Relaxed structures: La4Pt

One point defect at a time was put into La4Pt: La vacancy; Pt vacancy; La interstitial. The perfect cell has 25 atoms. Its lattice was held, and the atoms relaxed.

La4Pt (I4/m), relaxed in r2SCAN:
{"group": "I4/m", "cell": {"a": 9.296, "c": 3.794}, "sites": [["La", "8h", 0.0749, 0.2568, 0.5], ["Pt", "2a", 0, 0, 0]]}

La4Pt (I4/m), relaxed in PBEsol:
{"group": "I4/m", "cell": {"a": 8.955, "c": 3.726}, "sites": [["La", "8h", 0.0801, 0.7351, 0.5], ["Pt", "2a", 0, 0, 0]]}

A neutral La vacancy in La4Pt (I4/m), 25-atom cell, relaxed in r2SCAN:
24
Lattice="0 9.2958 0 9.2958 0 0 -4.6479 4.6479 -9.4852" pbc="T T T"
La -2.411 4.068 -7.715
La 3.945 11.292 -7.658
La 2.338 5.192 -7.481
La 5.141 7.043 -7.502
Pt 0.174 9.634 -7.4
La -0.606 6.989 -5.929
Pt 4.575 4.307 -5.701
La -2.299 10.176 -5.702
La 2.399 8.767 -5.532
La 0.84 11.927 -5.5
La 7.047 4.119 -3.953
La 5.488 7.279 -3.985
La 2.349 5.528 -3.784
Pt -0.073 8.955 -3.784
La 4.042 2.341 -3.556
Pt 4.822 4.986 -2.085
La 0.493 2.395 -1.983
La 6.986 9.839 -2.004
La -0.703 6.644 -1.827
La 2.237 8.716 -1.77
La 6.546 3.765 0
La 2.671 4.791 0
La 5.345 7.116 0
Pt 9.112 9.268 0

A neutral La vacancy in La4Pt (I4/m), 25-atom cell, relaxed in PBEsol:
24
Lattice="0 8.9555 0 8.9555 0 0 -4.4777 4.4777 -9.3157" pbc="T T T"
La -2.047 3.743 -7.589
La 3.878 11.09 -7.515
La 1.897 5.154 -7.427
La 5.004 6.626 -7.413
Pt 0.137 9.188 -7.208
La -0.699 6.672 -5.701
La -2.367 9.798 -5.575
Pt 4.41 4.393 -5.509
La 2.429 8.301 -5.522
La 0.816 11.519 -5.53
La 6.907 3.823 -3.794
La 5.293 7.041 -3.786
Pt -0.068 8.871 -3.807
La 2.111 5.32 -3.741
La 3.779 2.194 -3.615
Pt 4.615 4.71 -2.108
La 0.526 2.148 -1.903
La 6.375 9.632 -1.889
La -0.6 6.612 -1.801
La 2.43 8.221 -1.727
Pt 8.663 0.009 0
La 6.516 3.687 0
La 2.615 4.54 0
La 5.262 6.847 0

A neutral Pt vacancy in La4Pt (I4/m), 25-atom cell, relaxed in r2SCAN:
{"group": "I4/m", "cell": {"a": 9.296, "c": 18.97}, "sites": [["La", "8h", 0.0721, 0.7441, 0.5], ["La", "16i", 0.072, 0.7402, 0.0996], ["La", "16i", 0.0765, 0.7429, 0.2992], ["Pt", "4e", 0, 0, 0.1913], ["Pt", "4e", 0, 0, 0.3959]]}

A neutral Pt vacancy in La4Pt (I4/m), 25-atom cell, relaxed in PBEsol:
{"group": "I4/m", "cell": {"a": 8.955, "c": 18.631}, "sites": [["La", "8h", 0.0743, 0.7378, 0.5], ["La", "16i", 0.0771, 0.7341, 0.0983], ["La", "16i", 0.0799, 0.735, 0.2988], ["Pt", "4e", 0, 0, 0.1917], ["Pt", "4e", 0, 0, 0.3949]]}

A neutral La interstitial in La4Pt (I4/m), 25-atom cell, relaxed in r2SCAN:
26
Lattice="0 9.2958 0 9.2958 0 0 -4.6479 4.6479 -9.4852" pbc="T T T"
Pt -0.325 9.375 -7.788
La 2.283 5.295 -7.639
La 5.382 7.332 -7.492
La -1.95 4.158 -7.084
La 4.253 11.439 -7.006
Pt 4.6 4.95 -5.879
La -0.409 7.131 -5.793
La 0.902 11.435 -5.762
La 2.661 8.46 -5.715
La -2.282 9.945 -5.601
La 2.366 5.297 -3.884
La 7.309 3.812 -3.771
La 4.239 2.483 -3.692
La 5.55 6.787 -3.723
Pt -0.048 9.598 -3.606
La -0.395 6.791 -2.479
La 2.698 8.806 -2.401
La 0.734 2.684 -1.994
La 6.931 9.943 -1.846
Pt 4.323 4.727 -1.698
La 3.818 2.306 0
La 6.868 4.437 0
La 1.781 5.483 0
La 4.734 7.241 0
Pt 7.579 7.578 0
La 0.767 9.129 0

A neutral La interstitial in La4Pt (I4/m), 25-atom cell, relaxed in PBEsol:
26
Lattice="0 8.9555 0 8.9555 0 0 -4.4777 4.4777 -9.3157" pbc="T T T"
La 2.105 5.286 -7.504
La 5.19 7.232 -7.465
Pt -0.108 8.781 -7.534
La -1.834 3.971 -7.03
La 4.109 11.081 -6.905
Pt 4.482 4.925 -5.805
La 0.894 11.183 -5.68
La -0.603 6.566 -5.611
La 2.443 8.143 -5.544
La -2.153 9.568 -5.546
La 6.921 3.665 -3.771
La 2.325 5.091 -3.769
La 3.875 2.089 -3.705
La 5.372 6.706 -3.636
Pt 0.004 9.403 -3.511
La -0.369 6.603 -2.411
La 2.644 8.449 -2.286
La 0.712 2.755 -1.851
Pt 4.369 4.303 -1.782
La 6.583 9.764 -1.811
La 3.761 2.031 0
La 6.752 4.241 0
La 1.763 5.208 0
La 4.478 6.83 0
Pt 7.212 7.417 0
La 0.718 8.862 0
